Relaxed structures: SeS2

In SeS2, every S atom was replaced by O or Te. Each began in the structure of SeS2, and the atoms and the lattice relaxed within its symmetry.

SeS2 (P1), relaxed in HSE06+D3 (VASP):
6
Lattice="4.9161 0.0018 -0.005 2.398 5.9271 0.01 0.1922 1.193 6.2643" pbc="T T T"
Se 2.51 6.315 2.281
S 1.452 2.125 2.408
S 5.1 3.698 2.644
S 5.011 4.09 4.65
S 3.767 2.71 5.468
Se 2.569 7.061 6.265

SeS2 (P1), relaxed in SCAN+rVV10 (VASP):
6
Lattice="4.5824 -0.0247 -0.005 2.2034 5.8296 0.0321 0.1726 1.1986 6.1298" pbc="T T T"
Se 2.169 5.683 0.04
S 1.446 2.151 2.32
Se 2.323 6.201 2.329
S 4.739 3.69 2.542
S 4.628 4.06 4.576
S 3.406 2.624 5.349

SeTe2 (P1), relaxed in HSE06+D3 (VASP):
6
Lattice="4.4542 -0.0209 0.7445 2.1876 6.708 0.7957 1.2738 1.8013 6.8406" pbc="T T T"
Te 1.965 1.743 3.188
Te 4.254 4.409 3.273
Se 2.663 6.447 3.333
Se 1.492 1.95 5.732
Te 4.23 3.853 6.722
Te 5.912 5.968 7.375

SeTe2 (P1), relaxed in rVV10 (our DFT code):
6
Lattice="4.395 -0.0259 0.7046 2.1115 6.8277 0.9955 1.1889 2.0463 6.8775" pbc="T T T"
Te 1.945 1.88 3.216
Te 4.177 4.531 3.382
Se 2.481 6.629 3.49
Se 1.427 2.113 5.876
Te 4.032 4.115 6.812
Te 5.801 6.334 7.42

SeTe2 (P1), relaxed in r2SCAN+D3(BJ) (our DFT code):
6
Lattice="4.403 -0.0188 0.7033 2.1369 6.7267 0.9239 1.2041 1.9549 6.8003" pbc="T T T"
Te 1.936 1.818 3.183
Te 4.193 4.461 3.31
Se 2.574 6.52 3.406
Se 1.42 2.059 5.754
Te 4.089 3.998 6.717
Te 5.793 6.15 7.345

SeTe2 (P1), relaxed in LDA (VASP):
6
Lattice="4.1394 -0.026 0.6531 1.9593 6.6483 1.0917 1.0782 2.1325 6.6296" pbc="T T T"
Te 1.854 1.912 3.085
Te 3.928 4.422 3.351
Se 2.236 6.49 3.466
Se 1.319 2.147 5.725
Te 3.679 4.139 6.602
Te 5.459 6.347 7.167

SeTe2 (P1), relaxed in SCAN+rVV10 (VASP):
6
Lattice="4.3104 -0.0303 0.7058 2.0615 6.704 1.001 1.1832 2.0241 6.7646" pbc="T T T"
Te 1.922 1.863 3.141
Te 4.096 4.42 3.372
Se 2.461 6.497 3.476
Se 1.393 2.114 5.748
Te 3.946 4.065 6.709
Te 5.703 6.223 7.34
